Relaxed structures: FePtNi

Films of FePtNi with (11-20) faces were cut to different thicknesses. Each has the bulk's composition, and bare surfaces. The in-plane lattice was held at the bulk's, and all atoms relaxed.

The (11-20) surface of FePtNi (P3m1), 4.0 Å film, spin-polarized, relaxed in PBE (VASP):
9
Lattice="6.3623 0 0 0 4.6305 0 0 0 15.6735" pbc="T T F"
Pt 2.138 0.777 6.488
Ni 6.277 2.298 6.689
Fe 4.309 3.886 6.669
Fe 4.273 1.547 7.837
Pt 2.131 3.103 7.837
Ni 6.32 4.582 7.837
Ni 6.277 2.298 8.984
Fe 4.309 3.886 9.005
Pt 2.138 0.777 9.185

The (11-20) surface of FePtNi (P3m1), 5.3 Å film, spin-polarized, relaxed in PBE (VASP):
12
Lattice="6.3623 0 0 0 4.6305 0 0 0 17.0102" pbc="T T F"
Pt 2.16 0.761 6.48
Fe 4.32 3.871 6.692
Ni 6.258 2.321 6.787
Pt 2.128 3.086 7.745
Ni 6.305 0.008 7.762
Fe 4.278 1.529 7.846
Ni 6.305 2.323 9.248
Fe 4.278 3.844 9.164
Pt 2.128 0.771 9.266
Ni 6.258 0.006 10.223
Fe 4.32 1.556 10.318
Pt 2.16 3.077 10.53

The (11-20) surface of FePtNi (P3m1), 6.7 Å film, spin-polarized, relaxed in PBE (VASP):
15
Lattice="6.3623 0 0 0 4.6305 0 0 0 18.3469" pbc="T T F"
Pt 2.151 0.776 6.49
Fe 4.331 3.882 6.685
Ni 6.275 2.303 6.776
Pt 2.144 3.101 7.74
Fe 4.285 1.535 7.826
Ni 6.291 4.6 7.84
Pt 2.107 0.786 9.173
Ni 6.259 2.312 9.173
Fe 4.302 3.867 9.173
Fe 4.285 1.535 10.521
Ni 6.291 4.6 10.507
Pt 2.144 3.101 10.607
Ni 6.275 2.303 11.571
Fe 4.331 3.882 11.662
Pt 2.151 0.776 11.857
